Relaxed structures: InGaO3

In InGaO3, every Ga atom was replaced by Al or Sc. Each began in the structure of InGaO3, and the atoms and the lattice relaxed within its symmetry.

InAlO3 (P63/mmc), held on the lattice of InGaO3, relaxed in PBE (VASP):
{"group": "P6_3/mmc", "cell": {"a": 3.369, "c": 12.22}, "sites": [["Al", "2c", "1/3", "2/3", 0.25], ["In", "2a", 0, 0, 0], ["O", "2b", 0, 0, 0.25], ["O", "4f", "1/3", "2/3", 0.0914]]}
